Relaxed structures: PbSe

Sheets with different numbers of (010) layers were taken from layered PbSe, stacked as in the bulk. Each sheet stands free in vacuum, and its atoms and in-plane lattice relaxed.

PbSe (Cmcm), relaxed in optB88-vdW (SIESTA):
{"group": "Cmcm", "cell": {"a": 4.339, "b": 12.292, "c": 4.535}, "sites": [["Pb", "4c", 0, 0.3691, 0.75], ["Se", "4c", 0, 0.1338, 0.75]]}

A sheet of PbSe (Cmcm), 1 layer, relaxed in rev-vdW-DF2 (VASP):
4
Lattice="4.3769 0 0 0 4.3768 0 0 0 15.9072" pbc="T T F"
Se 0 3.283 6.529
Pb 2.188 1.094 6.556
Se 2.188 1.094 9.378
Pb 0 3.283 9.351

A sheet of PbSe (Cmcm), 1 layer, relaxed in optB88-vdW (SIESTA):
4
Lattice="4.4309 0 0 0 4.4309 0 0 0 15.9072" pbc="T T F"
Pb 2.215 1.108 6.529
Se 0 3.323 6.507
Se 2.215 1.108 9.4
Pb 0 3.323 9.378

A sheet of PbSe (Cmcm), 2 layers, relaxed in rev-vdW-DF2 (VASP):
8
Lattice="4.3297 0 0 0 4.4214 0 0 0 21.9006" pbc="T T F"
Pb 2.165 1.105 6.528
Se 0 3.316 6.547
Se 2.165 1.105 9.354
Pb 0 3.316 9.383
Pb 0 1.105 12.518
Se 2.165 3.316 12.547
Se 0 1.105 15.354
Pb 2.165 3.316 15.373

A sheet of PbSe (Cmcm), 2 layers, relaxed in optB88-vdW (SIESTA):
8
Lattice="4.3865 0 0 0 4.477 0 0 0 21.9006" pbc="T T F"
Pb 2.193 1.119 6.434
Se 0 3.358 6.441
Se 2.193 1.119 9.309
Pb 0 3.358 9.324
Pb 0 1.119 12.577
Se 2.193 3.358 12.591
Se 0 1.119 15.459
Pb 2.193 3.358 15.467

A sheet of PbSe (Cmcm), 4 layers, relaxed in rev-vdW-DF2 (VASP):
16
Lattice="4.3043 0 0 0 4.446 0 0 0 33.8874" pbc="T T F"
Pb 2.152 1.112 6.532
Se 0 3.335 6.55
Se 2.152 1.112 9.359
Pb 0 3.335 9.388
Pb 0 1.112 12.495
Se 2.152 3.335 12.555
Se 0 1.112 15.339
Pb 2.152 3.335 15.399
Pb 2.152 1.112 18.489
Se 0 3.335 18.548
Se 2.152 1.112 21.333
Pb 0 3.335 21.392
Pb 0 1.112 24.499
Se 2.152 3.335 24.529
Se 0 1.112 27.337
Pb 2.152 3.335 27.356

A sheet of PbSe (Cmcm), 4 layers, relaxed in optB88-vdW (SIESTA):
16
Lattice="4.3636 0 0 0 4.5026 0 0 0 33.8874" pbc="T T F"
Pb 2.182 1.126 6.265
Se 0 3.377 6.273
Se 2.182 1.126 9.14
Pb 0 3.377 9.157
Pb 0 1.126 12.398
Se 2.182 3.377 12.44
Se 0 1.126 15.288
Pb 2.182 3.377 15.33
Pb 2.182 1.126 18.557
Se 0 3.377 18.599
Se 2.182 1.126 21.447
Pb 0 3.377 21.489
Pb 0 1.126 24.731
Se 2.182 3.377 24.747
Se 0 1.126 27.614
Pb 2.182 3.377 27.623
